Relaxed structures: Co2Pt

Films of Co2Pt with (110) faces were cut to different thicknesses. Each has the bulk's composition, and bare surfaces. Indices refer to the conventional cell of the ordered crystal (I4/mmm). On the cubic axes of the simpler crystal in which Co and Pt aren't told apart, (110) is of the type {100}. The in-plane lattice was held at the bulk's, and all atoms relaxed.

Co2Pt (I4/mmm), spin-polarized, relaxed in r2SCAN:
{"group": "I4/mmm", "cell": {"a": 2.656, "c": 10.582}, "sites": [["Co", "4e", 0, 0, 0.3233], ["Pt", "2a", 0, 0, 0]]}

The (110) surface of Co2Pt (I4/mmm), 3.7 Å film, spin-polarized, relaxed in PBEsol:
6
Lattice="5.5774 0.0001 0 -1.2407 3.5071 0 0 0 14.8601" pbc="T T F"
Pt -0.62 1.754 6.463
Co 1.709 0.604 6.643
Co 2.628 2.903 6.643
Co 3.249 1.149 8.217
Co 1.088 2.358 8.217
Pt 0 0 8.397

The (110) surface of Co2Pt (I4/mmm), 3.7 Å film, spin-polarized, relaxed in r2SCAN:
6
Lattice="5.6123 -0.0071 0 -1.253 3.5418 0 0 0 14.8601" pbc="T T F"
Pt -0.626 1.771 6.456
Co 1.693 0.599 6.608
Co 2.666 2.936 6.608
Co 3.292 1.165 8.252
Co 1.067 2.37 8.252
Pt 0 0 8.404

The (110) surface of Co2Pt (I4/mmm), 5.6 Å film, spin-polarized, relaxed in PBEsol:
9
Lattice="5.5774 0.0001 0 -1.2407 3.5071 0 0 0 16.7202" pbc="T T F"
Pt -0.62 1.754 6.454
Co 1.785 0.632 6.626
Co 2.551 2.876 6.626
Pt 0 0 8.36
Co 3.242 1.147 8.36
Co 1.095 2.36 8.36
Co 1.785 0.632 10.094
Co 2.551 2.876 10.094
Pt -0.62 1.754 10.266

The (110) surface of Co2Pt (I4/mmm), 5.6 Å film, spin-polarized, relaxed in r2SCAN:
9
Lattice="5.6123 -0.0071 0 -1.253 3.5418 0 0 0 16.7202" pbc="T T F"
Pt -0.626 1.771 6.445
Co 1.727 0.611 6.587
Co 2.632 2.924 6.587
Pt 0 0 8.36
Co 3.269 1.157 8.36
Co 1.09 2.378 8.36
Co 1.727 0.611 10.134
Co 2.632 2.924 10.134
Pt -0.626 1.771 10.275

The (110) surface of Co2Pt (I4/mmm), 7.4 Å film, spin-polarized, relaxed in PBEsol:
12
Lattice="5.5774 0.0001 0 -1.2407 3.5071 0 0 0 18.5802" pbc="T T F"
Pt -0.62 1.754 6.461
Co 1.787 0.632 6.642
Co 2.55 2.875 6.642
Pt 0 0 8.33
Co 3.223 1.14 8.371
Co 1.114 2.367 8.371
Co 1.734 0.613 10.21
Co 2.603 2.894 10.21
Pt -0.62 1.754 10.25
Co 3.17 1.122 11.938
Co 1.166 2.386 11.938
Pt 0 0 12.119

The (110) surface of Co2Pt (I4/mmm), 7.4 Å film, spin-polarized, relaxed in r2SCAN:
12
Lattice="5.6123 -0.0071 0 -1.253 3.5418 0 0 0 18.5802" pbc="T T F"
Pt -0.626 1.771 6.432
Co 1.724 0.61 6.579
Co 2.635 2.925 6.579
Pt 0 0 8.334
Co 3.246 1.148 8.326
Co 1.114 2.386 8.326
Pt -0.626 1.771 10.246
Co 1.74 0.616 10.254
Co 2.619 2.919 10.254
Co 3.262 1.154 12.001
Co 1.097 2.381 12.001
Pt 0 0 12.148

The (110) surface of Co2Pt (I4/mmm), 9.3 Å film, spin-polarized, relaxed in PBEsol:
15
Lattice="5.5774 0.0001 0 -1.2407 3.5071 0 0 0 20.4403" pbc="T T F"
Pt -0.62 1.754 6.459
Co 1.791 0.634 6.641
Co 2.546 2.874 6.641
Pt 0 0 8.337
Co 3.224 1.141 8.375
Co 1.113 2.367 8.375
Co 1.767 0.625 10.22
Pt -0.62 1.754 10.22
Co 2.57 2.882 10.22
Pt 0 0 12.103
Co 3.224 1.141 12.065
Co 1.113 2.367 12.065
Co 1.791 0.634 13.799
Co 2.546 2.874 13.799
Pt -0.62 1.754 13.981

The (110) surface of Co2Pt (I4/mmm), 9.3 Å film, spin-polarized, relaxed in r2SCAN:
15
Lattice="5.6123 -0.0071 0 -1.253 3.5418 0 0 0 20.4403" pbc="T T F"
Pt -0.626 1.771 6.429
Co 1.723 0.61 6.565
Co 2.636 2.925 6.565
Pt 0 0 8.332
Co 3.244 1.148 8.315
Co 1.115 2.387 8.315
Co 1.789 0.633 10.22
Pt -0.626 1.771 10.22
Co 2.57 2.902 10.22
Pt 0 0 12.108
Co 3.244 1.148 12.126
Co 1.115 2.387 12.126
Co 1.723 0.61 13.875
Co 2.636 2.925 13.875
Pt -0.626 1.771 14.012
